Magnetic moments of Sr3CaNi2O6 (Cm)

The starting structure is that of Sr3CaCu2O6 (Cm), with Cu replaced by Ni.

VASP relaxed the atoms and the lattice in PBE+U, with PBE PAW potentials (O, Ca_pv, Ni_pv, Sr_sv), a 520 eV cutoff, Gaussian smearing of 0.05 eV, U = 6.2 eV on Ni d and 4×4×3 k-points along the computed cell's own vectors. r2SCAN was run once at that geometry, with no U, from the same starting spins. The spins are collinear and spin–orbit coupling is left out, so no moment has an orbital part. An atom's moment is the part within a sphere round it, so the atoms' moments needn't add up to the cell's. In a test, such moments on V to Ni lay typically 0.2 to 0.4 μB from measured ordered moments. In a test, a search of spin orders like the one below ended with antiparallel spins for three in four known antiferromagnets, and with parallel ones for seven in eight ferromagnets.

Computing times, on virtual CPUs of a shared Intel Xeon server
Method | k-points | Work | Runs | Total CPU time
PBE+U (VASP) | 4×4×3 | 1 cell of 24 atoms, relaxed | 10 | 22 h
r2SCAN (VASP) | 4×4×3 | 1 cell of 24 atoms, fixed geometry | 1 | 23 h
A total includes any relaxation, mostly from another method's geometry, and further runs for band edges, spin states, other properties or references, whose cells and meshes can differ.

The PBE+U formation energy is against the pure elements, each relaxed by the same method but with no U on Ni. It includes the fitted corrections of Wang et al. (2021) that the Materials Project uses: −0.687 eV for each O and −2.541 eV for each Ni. In a test on known compounds, such values lay typically 0.05 eV per atom from measured enthalpies, and over 0.18 in one case of ten. It doesn't show whether the crystal is stable against other compounds.

The crystal is monoclinic (Cm). Its 24-atom cell in JSON:
{"lattice_angstrom": [[-6.6, 1.9379, -0.0156], [1.8695, 0.0, -6.7479], [0.0, -7.7518, 0.0]], "species": ["O", "O", "O", "O", "O", "O", "O", "O", "O", "O", "O", "O", "Ca", "Ca", "Ni", "Ni", "Ni", "Ni", "Sr", "Sr", "Sr", "Sr", "Sr", "Sr"], "fractional": [[0.6873, 0.4212, 0.6718], [0.6806, 0.9202, 0.6701], [0.3126, 0.59, 0.8281], [0.3124, 0.0666, 0.8281], [0.0062, 0.5106, 0.5016], [0.0044, 0.9929, 0.5011], [0.6873, 0.4212, 0.1718], [0.6806, 0.9202, 0.1701], [0.3126, 0.59, 0.3281], [0.3124, 0.0666, 0.3281], [0.0062, 0.5106, 0.0016], [0.0044, 0.9929, 0.0011], [0.2965, 0.8238, 0.5741], [0.2965, 0.8238, 0.0741], [0.0, 0.9916, 0.75], [0.0015, 0.5088, 0.7504], [0.0, 0.9916, 0.25], [0.0015, 0.5088, 0.2504], [0.2955, 0.3239, 0.5739], [0.7029, 0.1734, 0.9257], [0.7, 0.6769, 0.925], [0.2955, 0.3239, 0.0739], [0.7029, 0.1734, 0.4257], [0.7, 0.6769, 0.425]]}

Spin moments in μB, in the same order of atoms:
PBE+U: −0.07 0.07 −0.07 0.08 0.00 0.00 0.07 −0.07 0.07 −0.08 0.00 0.00 0.01 −0.01 1.62 −1.62 −1.62 1.62 0.00 0.00 0.00 0.00 0.00 0.00
r2SCAN: −0.05 0.04 −0.06 0.05 0.01 0.07 0.05 −0.13 0.05 −0.14 0.01 0.07 0.01 −0.01 1.52 −1.50 −1.49 1.50 0.00 0.00 0.00 0.00 0.00 0.00

Property | Method and value
Net spin moment of the 24-atom cell | PBE+U gives 0.00 μB, r2SCAN gives 0.00 μB
Formation energy | PBE+U gives −2.360 eV/atom
Volume | PBE+U gives 14.39 Å³ per atom

In PBE+U the state given has antiparallel spins that cancel, and a gap at the computed k-points. Its spins started with sizes of 3 μB on Ni. The cell was doubled to hold this order. The crystal was first relaxed from a start with parallel spins, and two other patterns of signs were then tried at that geometry. The lower lay 149 meV per atom of Ni below the first state, so it was relaxed in its turn and is the one given. The first had parallel spins, with a net moment of 4.00 μB for this cell. An order that wasn't tried may lie lower. The relaxation kept the symmetry of the atoms and their starting spins. Any distortions of under 0.02 Å were then averaged out.